K3TaTe4 (I-43m)

This crystal was built from K3SbTe4 (I-43m) by replacing Sb by Ta.

How was it computed?
VASP relaxed the cell in r2SCAN, with PBE PAW potentials (K_sv, Te, Ta_pv), a 450 eV cutoff, Gaussian smearing of 0.02 eV. That geometry also served for the hybrid HSE06 (PySCF). A copy was also relaxed with PBEsol (VASP).

Computing times, on virtual CPUs of a shared AMD EPYC server
Method | k-points | One run
r2SCAN (VASP) | 4×4×4 | not given
r2SCAN (GPAW) | 4×4×4 | 3.3 min on 4 CPUs
PBEsol (VASP) | 4×4×4 | not given
SCAN+rVV10 (VASP) | 4×4×4 | not given
mBJ (VASP) | 4×4×4 | not given
r2SCAN0 (VASP) | 2×2×2 | not given
HSE06 (PySCF) | 2×2×2 | not given
One run is the wall time to compute the 8-atom cell from scratch, at fixed geometry with those k-points, plus any analysis of its bands, orbitals and charges, which differs between methods.

Spin-orbit coupling is left out of the properties listed below, though the crystal holds Te.

What does the calculation predict?
Method | Band gap (eV) | Formation energy (eV/atom) | Volume per atom (Å³) | Harmonic-mean electron mass (m_e)
r2SCAN | 1.51 | −0.958 | 39.50 | 0.824
HSE06 | 1.85 | n/a | n/a | n/a
PBEsol | 1.16 | −0.704 | 37.51 | 0.749

In r2SCAN the gap is direct; the valence edge is mainly Te p; the conduction edge is mainly Ta d. r2SCAN0 typically makes a semiconductor's gap 0.7 eV too wide. The hybrid r2SCAN0 in the program VASP disagrees on the band gap, giving 2.79 eV. mBJ in the program VASP disagrees on the harmonic-mean electron mass, giving 1.083 m_e.

What is known of its stability?
At 0 K, PBEsol finds it unstable, with imaginary vibration at the zone centre (down to 29i cm⁻¹).

Where are the atoms?
data_K3TaTe4
_symmetry_space_group_name_H-M 'I-43m'
_symmetry_Int_Tables_number 217
_cell_length_a 8.581
_cell_length_b 8.581
_cell_length_c 8.581
_cell_angle_alpha 90
_cell_angle_beta 90
_cell_angle_gamma 90
loop_
_atom_site_label
_atom_site_fract_x
_atom_site_fract_y
_atom_site_fract_z
K1 0 0 0.5
Ta1 0 0 0
Te1 0.3233 0.3233 0.3233